Relaxed structures: MgLa2Zn3Ga4

In MgLa2Zn3Ga4, one Ga atom in 12 (site 2 of 3) was replaced by Si, Ge or Sn. All runs used one cell of 30 atoms, in which the atoms and the lattice relaxed.

MgLa2Zn3Ga4 (C222), relaxed in r2SCAN:
{"group": "C222", "cell": {"a": 6.122, "b": 6.134, "c": 10.794}, "sites": [["Ga", "2c", 0, 0.5, 0.5], ["Ga", "2d", 0, 0, 0.5], ["Ga", "4k", 0.25, 0.25, 0.8571], ["La", "4k", 0.25, 0.25, 0.26], ["Mg", "2a", 0, 0, 0], ["Zn", "2b", 0, 0.5, 0], ["Zn", "4k", 0.25, 0.25, 0.6285]]}

MgLa2Zn3Ga4 (C222), relaxed in PBEsol:
{"group": "C222", "cell": {"a": 6.067, "b": 6.075, "c": 10.702}, "sites": [["Ga", "2c", 0, 0.5, 0.5], ["Ga", "2d", 0, 0, 0.5], ["Ga", "4k", 0.25, 0.25, 0.8562], ["La", "4k", 0.25, 0.25, 0.2605], ["Mg", "2a", 0, 0, 0], ["Zn", "2b", 0, 0.5, 0], ["Zn", "4k", 0.25, 0.25, 0.6284]]}

MgLa2Zn3Ga4 (C222), relaxed in HSE06:
{"group": "C222", "cell": {"a": 6.142, "b": 6.15, "c": 10.901}, "sites": [["Ga", "2c", 0, 0.5, 0.5], ["Ga", "2d", 0, 0, 0.5], ["Ga", "4k", 0.25, 0.25, 0.8571], ["La", "4k", 0.25, 0.25, 0.2594], ["Mg", "2a", 0, 0, 0], ["Zn", "2b", 0, 0.5, 0], ["Zn", "4k", 0.25, 0.25, 0.6299]]}

Si substituting for Ga (site 2 of 3) in MgLa2Zn3Ga4 (C222), 1 in 12, relaxed in r2SCAN:
{"group": "C222", "cell": {"a": 6.133, "b": 18.423, "c": 10.722}, "sites": [["Ga", "2c", 0, 0.5, 0.5], ["Ga", "4h", 0, 0.1687, 0.5], ["Ga", "4h", 0, 0.3323, 0.5], ["Ga", "4k", 0.25, 0.25, 0.1408], ["Ga", "8l", 0.2494, 0.0831, 0.856], ["La", "4k", 0.25, 0.25, 0.7411], ["La", "8l", 0.2496, 0.4172, 0.2619], ["Mg", "2a", 0, 0, 0], ["Mg", "4g", 0, 0.3346, 0], ["Si", "2d", 0, 0, 0.5], ["Zn", "2b", 0, 0.5, 0], ["Zn", "4g", 0, 0.1663, 0], ["Zn", "4k", 0.25, 0.25, 0.3697], ["Zn", "8l", 0.2464, 0.0833, 0.6253]]}

Si substituting for Ga (site 2 of 3) in MgLa2Zn3Ga4 (C222), 1 in 12, relaxed in PBEsol:
{"group": "C222", "cell": {"a": 6.078, "b": 18.251, "c": 10.626}, "sites": [["Ga", "2c", 0, 0.5, 0.5], ["Ga", "4h", 0, 0.1684, 0.5], ["Ga", "4h", 0, 0.3325, 0.5], ["Ga", "4k", 0.25, 0.25, 0.1417], ["Ga", "8l", 0.2495, 0.0831, 0.8552], ["La", "4k", 0.25, 0.25, 0.7404], ["La", "8l", 0.2499, 0.4172, 0.2625], ["Mg", "2a", 0, 0, 0], ["Mg", "4g", 0, 0.3345, 0], ["Si", "2d", 0, 0, 0.5], ["Zn", "2b", 0, 0.5, 0], ["Zn", "4g", 0, 0.1663, 0], ["Zn", "4k", 0.25, 0.25, 0.3701], ["Zn", "8l", 0.2467, 0.0832, 0.6252]]}

Si substituting for Ga (site 2 of 3) in MgLa2Zn3Ga4 (C222), 1 in 12, relaxed in HSE06:
{"group": "C222", "cell": {"a": 6.151, "b": 18.481, "c": 10.819}, "sites": [["Ga", "2c", 0, 0.5, 0.5], ["Ga", "4h", 0, 0.1688, 0.5], ["Ga", "4h", 0, 0.3321, 0.5], ["Ga", "4k", 0.25, 0.25, 0.1404], ["Ga", "8l", 0.2496, 0.083, 0.8559], ["La", "4k", 0.25, 0.25, 0.742], ["La", "8l", 0.2499, 0.4173, 0.2616], ["Mg", "2a", 0, 0, 0], ["Mg", "4g", 0, 0.3347, 0], ["Si", "2d", 0, 0, 0.5], ["Zn", "2b", 0, 0.5, 0], ["Zn", "4g", 0, 0.1662, 0], ["Zn", "4k", 0.25, 0.25, 0.3681], ["Zn", "8l", 0.2464, 0.0834, 0.6264]]}

Ge substituting for Ga (site 2 of 3) in MgLa2Zn3Ga4 (C222), 1 in 12, relaxed in r2SCAN:
{"group": "C222", "cell": {"a": 6.141, "b": 18.456, "c": 10.741}, "sites": [["Ga", "2c", 0, 0.5, 0.5], ["Ga", "4h", 0, 0.1699, 0.5], ["Ga", "4h", 0, 0.3309, 0.5], ["Ga", "4k", 0.25, 0.25, 0.1399], ["Ga", "8l", 0.2493, 0.0829, 0.8563], ["Ge", "2d", 0, 0, 0.5], ["La", "4k", 0.25, 0.25, 0.7429], ["La", "8l", 0.2498, 0.0828, 0.2614], ["Mg", "2a", 0, 0, 0], ["Mg", "4g", 0, 0.3349, 0], ["Zn", "2b", 0, 0.5, 0], ["Zn", "4g", 0, 0.1662, 0], ["Zn", "4k", 0.25, 0.25, 0.3683], ["Zn", "8l", 0.2489, 0.4147, 0.6264]]}

Ge substituting for Ga (site 2 of 3) in MgLa2Zn3Ga4 (C222), 1 in 12, relaxed in PBEsol:
{"group": "C222", "cell": {"a": 6.085, "b": 18.28, "c": 10.649}, "sites": [["Ga", "2c", 0, 0.5, 0.5], ["Ga", "4h", 0, 0.1693, 0.5], ["Ga", "4h", 0, 0.3312, 0.5], ["Ga", "4k", 0.25, 0.25, 0.1409], ["Ga", "8l", 0.2493, 0.0829, 0.8557], ["Ge", "2d", 0, 0, 0.5], ["La", "4k", 0.25, 0.25, 0.7421], ["La", "8l", 0.2497, 0.0828, 0.2617], ["Mg", "2a", 0, 0, 0], ["Mg", "4g", 0, 0.3347, 0], ["Zn", "2b", 0, 0.5, 0], ["Zn", "4g", 0, 0.1662, 0], ["Zn", "4k", 0.25, 0.25, 0.3687], ["Zn", "8l", 0.2487, 0.4149, 0.6265]]}

Ge substituting for Ga (site 2 of 3) in MgLa2Zn3Ga4 (C222), 1 in 12, relaxed in HSE06:
{"group": "C222", "cell": {"a": 6.16, "b": 18.516, "c": 10.836}, "sites": [["Ga", "2c", 0, 0.5, 0.5], ["Ga", "4h", 0, 0.1697, 0.5], ["Ga", "4h", 0, 0.331, 0.5], ["Ga", "4k", 0.25, 0.25, 0.1397], ["Ga", "8l", 0.2494, 0.0829, 0.8564], ["Ge", "2d", 0, 0, 0.5], ["La", "4k", 0.25, 0.25, 0.7434], ["La", "8l", 0.2498, 0.0827, 0.2607], ["Mg", "2a", 0, 0, 0], ["Mg", "4g", 0, 0.3348, 0], ["Zn", "2b", 0, 0.5, 0], ["Zn", "4g", 0, 0.1662, 0], ["Zn", "4k", 0.25, 0.25, 0.3669], ["Zn", "8l", 0.2492, 0.4148, 0.6276]]}

Sn substituting for Ga (site 2 of 3) in MgLa2Zn3Ga4 (C222), 1 in 12, relaxed in r2SCAN:
{"group": "C222", "cell": {"a": 6.157, "b": 18.508, "c": 10.824}, "sites": [["Ga", "2c", 0, 0.5, 0.5], ["Ga", "4h", 0, 0.1693, 0.5], ["Ga", "4h", 0, 0.3307, 0.5], ["Ga", "4k", 0.25, 0.25, 0.1411], ["Ga", "8l", 0.2497, 0.0832, 0.8595], ["La", "4k", 0.25, 0.25, 0.7434], ["La", "8l", 0.2497, 0.4163, 0.2555], ["Mg", "2a", 0, 0, 0], ["Mg", "4g", 0, 0.3331, 0], ["Sn", "2d", 0, 0, 0.5], ["Zn", "2b", 0, 0.5, 0], ["Zn", "4g", 0, 0.1669, 0], ["Zn", "4k", 0.25, 0.25, 0.3688], ["Zn", "8l", 0.2382, 0.412, 0.6325]]}

Sn substituting for Ga (site 2 of 3) in MgLa2Zn3Ga4 (C222), 1 in 12, relaxed in PBEsol:
{"group": "C222", "cell": {"a": 6.098, "b": 18.327, "c": 10.737}, "sites": [["Ga", "2c", 0, 0.5, 0.5], ["Ga", "4h", 0, 0.169, 0.5], ["Ga", "4h", 0, 0.3307, 0.5], ["Ga", "4k", 0.25, 0.25, 0.1418], ["Ga", "8l", 0.2496, 0.0831, 0.8588], ["La", "4k", 0.25, 0.25, 0.743], ["La", "8l", 0.2499, 0.4164, 0.2561], ["Mg", "2a", 0, 0, 0], ["Mg", "4g", 0, 0.3332, 0], ["Sn", "2d", 0, 0, 0.5], ["Zn", "2b", 0, 0.5, 0], ["Zn", "4g", 0, 0.1669, 0], ["Zn", "4k", 0.25, 0.25, 0.3687], ["Zn", "8l", 0.2381, 0.4119, 0.6326]]}

Sn substituting for Ga (site 2 of 3) in MgLa2Zn3Ga4 (C222), 1 in 12, relaxed in HSE06:
{"group": "C222", "cell": {"a": 6.171, "b": 18.554, "c": 10.932}, "sites": [["Ga", "2c", 0, 0.5, 0.5], ["Ga", "4h", 0, 0.1692, 0.5], ["Ga", "4h", 0, 0.3308, 0.5], ["Ga", "4k", 0.25, 0.25, 0.1409], ["Ga", "8l", 0.2498, 0.0831, 0.8593], ["La", "4k", 0.25, 0.25, 0.7437], ["La", "8l", 0.25, 0.4165, 0.2554], ["Mg", "2a", 0, 0, 0], ["Mg", "4g", 0, 0.3333, 0], ["Sn", "2d", 0, 0, 0.5], ["Zn", "2b", 0, 0.5, 0], ["Zn", "4g", 0, 0.1668, 0], ["Zn", "4k", 0.25, 0.25, 0.3672], ["Zn", "8l", 0.2388, 0.4121, 0.6337]]}
